Tetragonal HfTiSn2 from first principles

HfTiSn2 was modelled from HfTiAl2 (P4/mmm) by replacing Al by Sn.

The geometry is from r2SCAN (our DFT code, 500 eV cutoff) under symmetry constraints. Values from PBEsol (our DFT code) follow a separate relaxation.

Computing times, on virtual CPUs of a shared AMD EPYC server
Method | k-points | One run
r2SCAN (our DFT code) | 10×10×10 | 49 s on 1 CPU
PBEsol (our DFT code) | 10×10×10 | 29 s on 1 CPU
r2SCAN-L (VASP) | 10×10×10 | not given
r2SCAN+rVV10 (VASP) | 10×10×10 | not given
HSE06 (our DFT code) | 8×8×8 | 54 s on 4 CPUs
HISS (our DFT code) | 8×8×8 | 51 s on 4 CPUs
PBEsol+DMFT (w2dynamics) | 12×12×12 | not given
One run is the wall time to compute the 4-atom cell from scratch, at fixed geometry with those k-points, plus any analysis of its bands, orbitals and charges, which differs between methods. DMFT's k-points and times are for primitive cells, which can have fewer atoms, and one run covers its bands and all the iterations of its loop.

A machine-learned potential finds that this structure, once disturbed, distorts and gains at least 29 meV per atom. The plasma energy is the unscreened one, from the bands' slopes on the Fermi surface, which was sampled on a fine grid of its own, and not on the k-mesh. It is not the plasmon's energy, which is shifted by transitions between bands. Among metals that have been measured, Drude fits to optical data mostly come within 10% of such values for simple and noble metals. They are up to about 40% lower for transition metals and their compounds, and lower still for strongly correlated ones. The mean over directions is a root mean square. Spin-orbit coupling can matter with Hf: in tests on metals with 5d elements, it lowered the plasma energy by 5% typically and 17% at most. The product ρλ of resistivity and mean free path follows from the Fermi surface alone, which was sampled on a fine grid of its own, and not on the k-mesh. It assumes one mean free path λ for all electrons, and gives neither ρ nor λ by itself. The smaller it is, the less resistivity a thin film's or wire's surfaces add. As a guide to real films it is rough: among metals that have been measured, fits to resistivity against thickness match it for some, and are larger for most, at times tenfold. The mean over directions is a harmonic one. Spin-orbit coupling can matter with Hf: in tests on W and Pt, it raised ρλ by 10 to 25%.

data_HfTiSn2
_symmetry_space_group_name_H-M 'P4/mmm'
_symmetry_Int_Tables_number 123
_cell_length_a 4.423
_cell_length_b 4.423
_cell_length_c 4.21
_cell_angle_alpha 90
_cell_angle_beta 90
_cell_angle_gamma 90
loop_
_atom_site_label
_atom_site_fract_x
_atom_site_fract_y
_atom_site_fract_z
Sn1 0 0.5 0.5
Ti1 0.5 0.5 0
Hf1 0 0 0

At 0 K, PBEsol finds it unstable against strain, though LDA in the program VASP finds no imaginary vibration at the zone centre.

Property | r2SCAN | PBEsol
Formation energy (eV/atom) | −0.219 | −0.289
Volume per atom (Å³) | 20.59 | 20.11
Drude plasma energy (mean over directions), in eV | 4.71 | 4.67
Resistivity times mean free path, ρλ (mean over directions), in 10⁻¹⁶ Ω m² | 14.4 | 13.7

It has no band gap in r2SCAN, and the states at the Fermi level are mainly Ti d and Hf d. It has none in HSE06 or HISS either. Local-orbital optB88-vdW in the program CP2K disagrees on the formation energy, giving −0.075 eV/atom. The machine-learned potential SevenNet-0 has no result, as it relaxes the crystal to another structure. Dynamical mean-field theory (PBEsol+DMFT in w2dynamics; U = 3.7 eV and J = 0.57 eV on Ti d) describes the paramagnet at 600 K. Such results depend on U and J. The paramagnet is a Fermi liquid. It has a mass enhancement of 1.1 and no large unscreened d moment.